Ga2Al2SbAs3 (Fmm2)

This crystal was built from GaAlSb2 (P-4m2; itself made from GaSb by substitution) by replacing 75% of the Sb by As in an ordered pattern.

We optimised the atoms and lattice with plane-wave PBEsol in VASP, keeping the symmetry. We then ran r2SCAN (GPAW) on the result. For comparison we relaxed it with the machine-learned potential PET-MAD-S 1.6.

Computing times, on virtual CPUs of a shared server
Method | k-points | One run
PBEsol (VASP) | 4×4×4 | not given
r2SCAN (GPAW) | 4×4×4 | 3.9 min on 2 CPUs
PET-MAD-S 1.6 | n/a | under 1 s on 1 CPU
One run is the wall time to compute the 8-atom cell from scratch, at fixed geometry with those k-points, plus any analysis of its bands, orbitals and charges, which differs between methods.

The crystal is orthorhombic (Fmm2). Its primitive cell in extended XYZ format, in Å:
8
Lattice="-4.097 4.0967 0 -4.097 -4.0967 0 4.097 0 5.777" pbc="T T T"
Al -2.048 -1.939 2.834
Al -2.048 1.939 2.834
Ga -8.1 0 0.049
Ga -4.191 0 0.049
As -4.097 -2.048 1.446
As -4.097 2.048 1.446
As -2.048 0 4.342
Sb 2.048 0 4.332

Al has 3 As at 2.46 to 2.48 and 1 Sb at 2.63 Å; Ga has 3 As at 2.45 to 2.48 and 1 Sb at 2.61 Å.

At 0 K, PBEsol finds no imaginary vibration at the zone centre. Its PBEsol energy of mixing from GaAlSb2 and GaAlAs2 in the P-4m2 structure is +17 meV/atom.

Property | Method and value
Band gap (eV) | PBEsol gives 0.57, r2SCAN gives 1.01
Formation energy (eV/atom) | PBEsol gives −0.288, PET-MAD-S 1.6 gives −0.438
Volume per atom (Å³) | PBEsol gives 24.24, PET-MAD-S 1.6 gives 24.35
Bulk modulus (GPa) | PBEsol gives 66, PET-MAD-S 1.6 gives 63
Harmonic-mean electron mass (m_e) | PBEsol gives 0.128
Harmonic-mean hole mass (m_e) | PBEsol gives 0.13
Shear modulus (GPa) | PBEsol gives 38, PET-MAD-S 1.6 gives 37

In PBEsol the gap is indirect; the valence edge is mainly As p and Sb p; the conduction edge is mainly Ga s and As s.